Relaxed structures: Si3N4

A uniaxial stress strained Si3N4 along [11-20]. Positive strain is tensile. The atoms and the rest of the lattice relaxed, so that the only stress is the imposed one.

Si3N4 (P31c), -0.8% uniaxial strain along [11-20], relaxed in PBE (VASP):
{"group": "Cc", "cell": {"a": 7.747, "b": 13.556, "c": 5.668, "beta": 90.06}, "sites": [["N", "4a", 0.0004, 0.3332, 0.3599], ["N", "4a", 0.1325, 0.4773, 0.0317], ["N", "4a", 0.1495, 0.1949, 0.0309], ["N", "4a", 0.2182, 0.1721, 0.5301], ["N", "4a", 0.3165, 0.0022, 0.7657], ["N", "4a", 0.3394, 0.3424, 0.2645], ["N", "4a", 0.3438, 0.3406, 0.7651], ["N", "4a", 0.4994, 0.5, 0.5108], ["Si", "4a", 0.0295, 0.4584, 0.3045], ["Si", "4a", 0.1742, 0.2556, 0.3029], ["Si", "4a", 0.2107, 0.0432, 0.5116], ["Si", "4a", 0.2968, 0.215, 0.8029], ["Si", "4a", 0.33, 0.416, 0.0114], ["Si", "4a", 0.4589, 0.3736, 0.5118]]}

Si3N4 (P31c), -1.6% uniaxial strain along [11-20], relaxed in PBE (VASP):
{"group": "Cc", "cell": {"a": 7.684, "b": 13.588, "c": 5.678, "beta": 90.14}, "sites": [["N", "4a", 0.0009, 0.3331, 0.3598], ["N", "4a", 0.1322, 0.4775, 0.0326], ["N", "4a", 0.1497, 0.1947, 0.0311], ["N", "4a", 0.2185, 0.172, 0.5295], ["N", "4a", 0.3163, 0.0023, 0.7659], ["N", "4a", 0.3402, 0.3424, 0.264], ["N", "4a", 0.3428, 0.3405, 0.7651], ["N", "4a", 0.4989, 0.5, 0.5108], ["Si", "4a", 0.03, 0.458, 0.3053], ["Si", "4a", 0.1749, 0.2553, 0.3023], ["Si", "4a", 0.2111, 0.0433, 0.5115], ["Si", "4a", 0.2962, 0.2152, 0.8023], ["Si", "4a", 0.3299, 0.4156, 0.0113], ["Si", "4a", 0.4583, 0.374, 0.5123]]}

Si3N4 (P31c), -2.4% uniaxial strain along [11-20], relaxed in PBE (VASP):
{"group": "Cc", "cell": {"a": 7.622, "b": 13.618, "c": 5.688, "beta": 90.21}, "sites": [["N", "4a", 0.0013, 0.333, 0.3602], ["N", "4a", 0.1319, 0.4776, 0.0336], ["N", "4a", 0.1498, 0.1946, 0.0313], ["N", "4a", 0.2189, 0.1718, 0.5288], ["N", "4a", 0.316, 0.0024, 0.7661], ["N", "4a", 0.3412, 0.3422, 0.2632], ["N", "4a", 0.3417, 0.3405, 0.7649], ["N", "4a", 0.4984, 0.5, 0.5108], ["Si", "4a", 0.0305, 0.4576, 0.3062], ["Si", "4a", 0.1756, 0.2549, 0.3018], ["Si", "4a", 0.2115, 0.0434, 0.5115], ["Si", "4a", 0.2957, 0.2153, 0.8018], ["Si", "4a", 0.3297, 0.4152, 0.0111], ["Si", "4a", 0.4577, 0.3744, 0.5126]]}

Si3N4 (P31c), -2.4% uniaxial strain along [11-20], other dimensions held, relaxed in PBE (VASP):
{"group": "Cc", "cell": {"a": 7.622, "b": 13.526, "c": 5.66, "beta": 90.0}, "sites": [["N", "4a", 0.0011, 0.333, 0.3623], ["N", "4a", 0.1322, 0.4775, 0.0333], ["N", "4a", 0.1495, 0.1945, 0.0317], ["N", "4a", 0.2189, 0.1718, 0.5297], ["N", "4a", 0.3166, 0.0018, 0.7651], ["N", "4a", 0.3409, 0.3406, 0.7639], ["N", "4a", 0.3415, 0.3418, 0.2625], ["N", "4a", 0.4987, 0.5, 0.5102], ["Si", "4a", 0.0304, 0.4579, 0.3063], ["Si", "4a", 0.1753, 0.2549, 0.3026], ["Si", "4a", 0.2115, 0.0432, 0.5114], ["Si", "4a", 0.2959, 0.2151, 0.8024], ["Si", "4a", 0.3299, 0.4152, 0.0107], ["Si", "4a", 0.4577, 0.3741, 0.5117]]}
